Relaxed structures: IrO3

In IrO3, every Ir atom was replaced by Ti, V or Mo. Each began in the structure of IrO3, and the atoms and the lattice relaxed within its symmetry.

IrO3 (P6322), relaxed in r2SCAN (our DFT code):
{"group": "P6_322", "cell": {"a": 4.719, "c": 4.336}, "sites": [["Ir", "2c", "1/3", "2/3", 0.25], ["O", "6g", 0, 0.3376, 0]]}

IrO3 (P6322), relaxed in PBEsol (our DFT code):
{"group": "P6_322", "cell": {"a": 4.714, "c": 4.32}, "sites": [["Ir", "2c", "1/3", "2/3", 0.25], ["O", "6g", 0, 0.336, 0]]}

IrO3 (P6322), relaxed in LDA+U (VASP):
{"group": "P6_322", "cell": {"a": 4.69, "c": 4.306}, "sites": [["Ir", "2c", "1/3", "2/3", 0.25], ["O", "6g", 0, 0.3327, 0]]}

IrO3 (P6322), relaxed in HSE06 (our DFT code):
{"group": "P6_322", "cell": {"a": 4.694, "c": 4.327}, "sites": [["Ir", "2c", "1/3", "2/3", 0.25], ["O", "6g", 0, 0.3405, 0]]}

IrO3 (P6322), relaxed in LDA (SIESTA):
{"group": "P6_322", "cell": {"a": 4.666, "c": 4.283}, "sites": [["Ir", "2c", "1/3", "2/3", 0.25], ["O", "6g", 0, 0.3314, 0]]}

TiO3 (P63/mmc), unstable to distortion according to a learned potential, relaxed in r2SCAN (our DFT code):
{"group": "P6_3/mmc", "cell": {"a": 5.601, "c": 4.091}, "sites": [["O", "6g", 0, 0.5, 0], ["Ti", "2c", "1/3", "2/3", 0.25]]}

TiO3 (P63/mmc), unstable to distortion according to a learned potential, relaxed in PBEsol (our DFT code):
{"group": "P6_3/mmc", "cell": {"a": 5.595, "c": 4.07}, "sites": [["O", "6g", 0, 0.5, 0], ["Ti", "2c", "1/3", "2/3", 0.25]]}

TiO3 (P63/mmc), unstable to distortion according to a learned potential, relaxed in LDA+U (VASP):
{"group": "P6_3/mmc", "cell": {"a": 5.639, "c": 4.057}, "sites": [["O", "6g", 0, 0.5, 0], ["Ti", "2c", "1/3", "2/3", 0.25]]}

TiO3 (P63/mmc), unstable to distortion according to a learned potential, relaxed in HSE06 (our DFT code):
{"group": "P6_3/mmc", "cell": {"a": 5.593, "c": 4.047}, "sites": [["O", "6g", 0, 0.5, 0], ["Ti", "2c", "1/3", "2/3", 0.25]]}

TiO3 (P63/mmc), unstable to distortion according to a learned potential, relaxed in LDA (SIESTA):
{"group": "P6_3/mmc", "cell": {"a": 5.554, "c": 4.057}, "sites": [["O", "6g", 0, 0.5, 0], ["Ti", "2c", "1/3", "2/3", 0.25]]}

VO3 (P6322), spin-polarized, unstable to distortion according to a learned potential, relaxed in r2SCAN (our DFT code):
{"group": "P6_322", "cell": {"a": 4.892, "c": 4.325}, "sites": [["O", "6g", 0, 0.4012, 0], ["V", "2c", "1/3", "2/3", 0.25]]}

VO3 (P6322), spin-polarized, unstable to distortion according to a learned potential, relaxed in PBEsol (our DFT code):
{"group": "P6_322", "cell": {"a": 4.903, "c": 4.319}, "sites": [["O", "6g", 0, 0.4065, 0], ["V", "2c", "1/3", "2/3", 0.25]]}

VO3 (P6322), spin-polarized, unstable to distortion according to a learned potential, relaxed in LDA+U (VASP) (doubtful):
{"group": "P6_322", "cell": {"a": 4.869, "c": 4.343}, "sites": [["O", "6g", 0, 0.4029, 0], ["V", "2c", "1/3", "2/3", 0.25]]}

VO3 (P6322), spin-polarized, unstable to distortion according to a learned potential, relaxed in HSE06 (our DFT code):
{"group": "P6_322", "cell": {"a": 4.925, "c": 4.303}, "sites": [["O", "6g", 0, 0.4139, 0], ["V", "2c", "1/3", "2/3", 0.25]]}

VO3 (P6322), spin-polarized, unstable to distortion according to a learned potential, relaxed in LDA (SIESTA) (doubtful):
{"group": "P6_322", "cell": {"a": 4.838, "c": 4.316}, "sites": [["O", "6g", 0, 0.4035, 0], ["V", "2c", "1/3", "2/3", 0.25]]}

MoO3 (P6322), unstable to distortion according to a learned potential, relaxed in r2SCAN (our DFT code):
{"group": "P6_322", "cell": {"a": 4.912, "c": 4.506}, "sites": [["Mo", "2c", "1/3", "2/3", 0.25], ["O", "6g", 0, 0.3808, 0]]}

MoO3 (P6322), unstable to distortion according to a learned potential, relaxed in PBEsol (our DFT code):
{"group": "P6_322", "cell": {"a": 4.919, "c": 4.5}, "sites": [["Mo", "2c", "1/3", "2/3", 0.25], ["O", "6g", 0, 0.3825, 0]]}

MoO3 (P6322), unstable to distortion according to a learned potential, relaxed in LDA+U (VASP):
{"group": "P6_322", "cell": {"a": 4.849, "c": 4.461}, "sites": [["Mo", "2c", "1/3", "2/3", 0.25], ["O", "6g", 0, 0.3729, 0]]}

MoO3 (P6322), unstable to distortion according to a learned potential, relaxed in HSE06 (our DFT code):
{"group": "P6_322", "cell": {"a": 4.899, "c": 4.493}, "sites": [["Mo", "2c", "1/3", "2/3", 0.25], ["O", "6g", 0, 0.386, 0]]}

MoO3 (P6322), unstable to distortion according to a learned potential, relaxed in LDA (SIESTA):
{"group": "P6_322", "cell": {"a": 4.878, "c": 4.471}, "sites": [["Mo", "2c", "1/3", "2/3", 0.25], ["O", "6g", 0, 0.3759, 0]]}

TiO3 (P6322), held on the lattice of IrO3, spin-polarized, relaxed in r2SCAN (our DFT code):
{"group": "P6_322", "cell": {"a": 4.719, "c": 4.337}, "sites": [["O", "6g", 0, 0.344, 0], ["Ti", "2c", "1/3", "2/3", 0.25]]}

TiO3 (P6322), held on the lattice of IrO3, spin-polarized, relaxed in PBEsol (our DFT code):
{"group": "P6_322", "cell": {"a": 4.714, "c": 4.32}, "sites": [["O", "6g", 0, 0.3418, 0], ["Ti", "2c", "1/3", "2/3", 0.25]]}

TiO3 (P6322), held on the lattice of IrO3, spin-polarized, relaxed in LDA+U (VASP) (doubtful):
{"group": "P6_322", "cell": {"a": 4.69, "c": 4.306}, "sites": [["O", "6g", 0, 0.3287, 0], ["Ti", "2c", "1/3", "2/3", 0.25]]}

TiO3 (P6322), held on the lattice of IrO3, spin-polarized, relaxed in HSE06 (our DFT code):
{"group": "P6_322", "cell": {"a": 4.694, "c": 4.327}, "sites": [["O", "6g", 0, 0.3471, 0], ["Ti", "2c", "1/3", "2/3", 0.25]]}

TiO3 (P6322), held on the lattice of IrO3, spin-polarized, relaxed in LDA (SIESTA) (doubtful):
{"group": "P6_322", "cell": {"a": 4.666, "c": 4.283}, "sites": [["O", "6g", 0, 0.3328, 0], ["Ti", "2c", "1/3", "2/3", 0.25]]}
